Relaxed structures: Ti2SnO6

Biaxial strain was applied to Ti2SnO6 in the (001) plane. Positive strain is tensile. Indices refer to the conventional cell of the ordered crystal (C2). On the hexagonal axes of the simpler crystal in which Sn and Ti aren't told apart, (001) is of the type {0001}. The atoms and the rest of the lattice relaxed, so that the only stress is the imposed one.

Ti2SnO6 (C2), relaxed in r2SCAN (VASP):
{"group": "C2", "cell": {"a": 9.741, "b": 5.402, "c": 6.064, "beta": 90.33}, "sites": [["O", "4c", 0.0657, 0.6576, 0.7384], ["O", "4c", 0.1473, 0.2458, 0.3823], ["O", "4c", 0.2138, 0.0964, 0.9251], ["Sn", "2b", 0, 0.4473, 0.5], ["Ti", "4c", 0.2281, 0.7765, 0.8371]]}

Ti2SnO6 (C2), -1% biaxial strain in the (001) plane, relaxed in r2SCAN (VASP):
{"group": "C2", "cell": {"a": 9.662, "b": 5.338, "c": 6.065, "beta": 90.63}, "sites": [["O", "4c", 0.0634, 0.6567, 0.7403], ["O", "4c", 0.1484, 0.2399, 0.3824], ["O", "4c", 0.2133, 0.1037, 0.9203], ["Sn", "2b", 0, 0.443, 0.5], ["Ti", "4c", 0.2275, 0.7783, 0.8373]]}

Ti2SnO6 (C2), -1% biaxial strain in the (001) plane, relaxed in PBEsol (VASP):
{"group": "C2", "cell": {"a": 9.728, "b": 5.488, "c": 6.132, "beta": 90.48}, "sites": [["O", "4c", 0.0658, 0.3379, 0.263], ["O", "4c", 0.1472, 0.743, 0.6174], ["O", "4c", 0.2134, 0.9204, 0.0603], ["Sn", "2b", 0, 0.5413, 0.5], ["Ti", "4c", 0.2285, 0.2281, 0.1624]]}

Ti2SnO6 (C2), +1% biaxial strain in the (001) plane, relaxed in r2SCAN (VASP):
{"group": "C2", "cell": {"a": 9.857, "b": 5.446, "c": 6.059, "beta": 90.32}, "sites": [["O", "4c", 0.0698, 0.6583, 0.7347], ["O", "4c", 0.1446, 0.2495, 0.3794], ["O", "4c", 0.2149, 0.0919, 0.9272], ["Sn", "2b", 0, 0.4496, 0.5], ["Ti", "4c", 0.2298, 0.7754, 0.8368]]}

Ti2SnO6 (C2), +2% biaxial strain in the (001) plane, relaxed in r2SCAN (VASP):
{"group": "C2", "cell": {"a": 9.954, "b": 5.5, "c": 6.059, "beta": 90.25}, "sites": [["O", "4c", 0.0732, 0.6596, 0.7312], ["O", "4c", 0.1424, 0.2544, 0.3771], ["O", "4c", 0.2156, 0.0857, 0.931], ["Sn", "2b", 0, 0.453, 0.5], ["Ti", "4c", 0.2312, 0.7738, 0.8365]]}

Ti2SnO6 (C2), +2% biaxial strain in the (001) plane, relaxed in PBEsol (VASP):
{"group": "C2", "cell": {"a": 10.022, "b": 5.654, "c": 6.166, "beta": 90.85}, "sites": [["O", "4c", 0.0767, 0.3304, 0.2763], ["O", "4c", 0.1397, 0.7256, 0.6259], ["O", "4c", 0.2162, 0.9453, 0.0418], ["Sn", "2b", 0, 0.5281, 0.5], ["Ti", "4c", 0.2332, 0.2346, 0.1638]]}

Ti2SnO6 (C2), +2% biaxial strain in the (001) plane, other dimensions held, relaxed in r2SCAN (VASP):
{"group": "C2", "cell": {"a": 9.955, "b": 5.5, "c": 6.062, "beta": 90.48}, "sites": [["O", "4c", 0.0736, 0.6592, 0.731], ["O", "4c", 0.1422, 0.2546, 0.3766], ["O", "4c", 0.2153, 0.086, 0.9307], ["Sn", "2b", 0, 0.4523, 0.5], ["Ti", "4c", 0.2315, 0.7741, 0.8365]]}

Ti2SnO6 (C2), +2% biaxial strain in the (001) plane, other dimensions held, relaxed in PBEsol (VASP):
{"group": "C2", "cell": {"a": 10.022, "b": 5.654, "c": 6.144, "beta": 90.69}, "sites": [["O", "4c", 0.0765, 0.3312, 0.2755], ["O", "4c", 0.1399, 0.7268, 0.6254], ["O", "4c", 0.2161, 0.9433, 0.0438], ["Sn", "2b", 0, 0.5297, 0.5], ["Ti", "4c", 0.2331, 0.2339, 0.1637]]}
